Relaxed structures: Ca4GaP

One point defect at a time was put into Ca4GaP: Ga-on-P antisite; P interstitial. The perfect cell has 24 atoms. Its lattice was held, and the atoms relaxed.

Ca4GaP (P4/mmm), relaxed in r2SCAN:
{"group": "P4/mmm", "cell": {"a": 5.04, "c": 7.031}, "sites": [["Ca", "4i", 0, 0.5, 0.2484], ["Ga", "1a", 0, 0, 0], ["P", "1d", 0.5, 0.5, 0.5]]}

A neutral Ga-on-P antisite in Ca4GaP (P4/mmm), 24-atom cell, relaxed in r2SCAN:
{"group": "I4/mmm", "cell": {"a": 10.08, "c": 14.063}, "sites": [["Ca", "16n", 0, 0.2506, 0.1251], ["Ca", "16n", 0, 0.2517, 0.3748], ["Ga", "2b", 0, 0, 0.5], ["Ga", "8f", 0.25, 0.25, 0.25], ["P", "2a", 0, 0, 0], ["P", "4c", 0, 0.5, 0]]}

A neutral Ga-on-P antisite in Ca4GaP (P4/mmm), 24-atom cell, relaxed in PBEsol:
{"group": "I4/mmm", "cell": {"a": 9.969, "c": 13.945}, "sites": [["Ca", "16n", 0, 0.2504, 0.1243], ["Ca", "16n", 0, 0.2521, 0.375], ["Ga", "2b", 0, 0, 0.5], ["Ga", "8f", 0.25, 0.25, 0.25], ["P", "2a", 0, 0, 0], ["P", "4c", 0, 0.5, 0]]}

A neutral P interstitial in Ca4GaP (P4/mmm), 24-atom cell, relaxed in r2SCAN:
{"group": "I4/mmm", "cell": {"a": 10.08, "c": 14.063}, "sites": [["Ca", "16n", 0, 0.2396, 0.3768], ["Ca", "16n", 0, 0.2545, 0.1265], ["Ga", "8h", 0.247, 0.247, 0], ["P", "2b", 0, 0, 0.5], ["P", "4d", 0, 0.5, 0.25], ["P", "4e", 0, 0, 0.2351]]}

A neutral P interstitial in Ca4GaP (P4/mmm), 24-atom cell, relaxed in PBEsol:
{"group": "I4/mmm", "cell": {"a": 9.969, "c": 13.945}, "sites": [["Ca", "16n", 0, 0.2405, 0.3756], ["Ca", "16n", 0, 0.2544, 0.127], ["Ga", "8h", 0.2483, 0.2483, 0], ["P", "2b", 0, 0, 0.5], ["P", "4d", 0, 0.5, 0.25], ["P", "4e", 0, 0, 0.2357]]}
